Relaxed structures: TlInGeCl3I3

Biaxial strain was applied to TlInGeCl3I3 in the (0001) plane. Positive strain is tensile. Indices refer to the conventional cell of the ordered crystal (R3m). The atoms and the rest of the lattice relaxed, so that the only stress is the imposed one.

TlInGeCl3I3 (R3m), unstable to distortion according to a learned potential, relaxed in rev-vdW-DF2 (VASP):
{"group": "R3m", "cell": {"a": 7.598, "c": 17.473}, "sites": [["Cl", "9b", 0.187, 0.3739, 0.5811], ["Ge", "3a", 0, 0, 0.9898], ["I", "9b", 0.1695, 0.3391, 0.0832], ["In", "3a", 0, 0, 0.2605], ["Tl", "3a", 0, 0, 0.7568]]}

TlInGeCl3I3 (R3m), -1% biaxial strain in the (0001) plane, relaxed in rev-vdW-DF2 (VASP):
{"group": "R3m", "cell": {"a": 7.519, "c": 17.568}, "sites": [["Cl", "9b", 0.1853, 0.3706, 0.5815], ["Ge", "3a", 0, 0, 0.9897], ["I", "9b", 0.17, 0.3401, 0.0832], ["In", "3a", 0, 0, 0.2601], ["Tl", "3a", 0, 0, 0.7562]]}

TlInGeCl3I3 (R3m), -2% biaxial strain in the (0001) plane, relaxed in rev-vdW-DF2 (VASP):
{"group": "R3m", "cell": {"a": 7.443, "c": 17.658}, "sites": [["Cl", "9b", 0.1837, 0.3673, 0.582], ["Ge", "3a", 0, 0, 0.9896], ["I", "9b", 0.1704, 0.3409, 0.0832], ["In", "3a", 0, 0, 0.2595], ["Tl", "3a", 0, 0, 0.7553]]}

TlInGeCl3I3 (R3m), -3% biaxial strain in the (0001) plane, relaxed in rev-vdW-DF2 (VASP):
{"group": "R3m", "cell": {"a": 7.367, "c": 17.742}, "sites": [["Cl", "9b", 0.182, 0.364, 0.5825], ["Ge", "3a", 0, 0, 0.9896], ["I", "9b", 0.1708, 0.3416, 0.0834], ["In", "3a", 0, 0, 0.2589], ["Tl", "3a", 0, 0, 0.754]]}

TlInGeCl3I3 (R3m), -3% biaxial strain in the (0001) plane, other dimensions held, relaxed in rev-vdW-DF2 (VASP):
{"group": "R3m", "cell": {"a": 7.367, "c": 17.474}, "sites": [["Cl", "9b", 0.1821, 0.3641, 0.5826], ["Ge", "3a", 0, 0, 0.9909], ["I", "9b", 0.1711, 0.3421, 0.0851], ["In", "3a", 0, 0, 0.2547], ["Tl", "3a", 0, 0, 0.7514]]}
